Relaxed structures: GeSi7

Biaxial strain was applied to GeSi7 in the (0001) plane. Positive strain is tensile. Indices refer to the conventional cell of the ordered crystal (R3m). On the cubic axes of the simpler crystal in which Si and Ge aren't told apart, (0001) is of the type {111}. The atoms and the rest of the lattice relaxed, so that the only stress is the imposed one.

GeSi7 (R3m), -1.5% biaxial strain in the (0001) plane, relaxed in LDA (VASP):
{"group": "R3m", "cell": {"a": 3.788, "c": 37.89}, "sites": [["Ge", "3a", 0, 0, 0.1872], ["Si", "3a", 0, 0, 0.1244], ["Si", "3a", 0, 0, 0.375], ["Si", "3a", 0, 0, 0.4368], ["Si", "3a", 0, 0, 0.6255], ["Si", "3a", 0, 0, 0.6873], ["Si", "3a", 0, 0, 0.8761], ["Si", "3a", 0, 0, 0.9377]]}

GeSi7 (R3m), -3% biaxial strain in the (0001) plane, relaxed in LDA (VASP):
{"group": "R3m", "cell": {"a": 3.73, "c": 38.168}, "sites": [["Ge", "3a", 0, 0, 0.187], ["Si", "3a", 0, 0, 0.1247], ["Si", "3a", 0, 0, 0.3753], ["Si", "3a", 0, 0, 0.4366], ["Si", "3a", 0, 0, 0.6257], ["Si", "3a", 0, 0, 0.687], ["Si", "3a", 0, 0, 0.8763], ["Si", "3a", 0, 0, 0.9375]]}

GeSi7 (R3m), -4.5% biaxial strain in the (0001) plane, relaxed in LDA (VASP):
{"group": "R3m", "cell": {"a": 3.672, "c": 38.521}, "sites": [["Ge", "3a", 0, 0, 0.1865], ["Si", "3a", 0, 0, 0.125], ["Si", "3a", 0, 0, 0.3756], ["Si", "3a", 0, 0, 0.4362], ["Si", "3a", 0, 0, 0.6261], ["Si", "3a", 0, 0, 0.6867], ["Si", "3a", 0, 0, 0.8768], ["Si", "3a", 0, 0, 0.9372]]}

GeSi7 (R3m), -4.5% biaxial strain in the (0001) plane, other dimensions held, relaxed in LDA (VASP):
{"group": "R3m", "cell": {"a": 3.672, "c": 37.625}, "sites": [["Ge", "3a", 0, 0, 0.1868], ["Si", "3a", 0, 0, 0.1248], ["Si", "3a", 0, 0, 0.3754], ["Si", "3a", 0, 0, 0.4365], ["Si", "3a", 0, 0, 0.6258], ["Si", "3a", 0, 0, 0.6869], ["Si", "3a", 0, 0, 0.8765], ["Si", "3a", 0, 0, 0.9374]]}
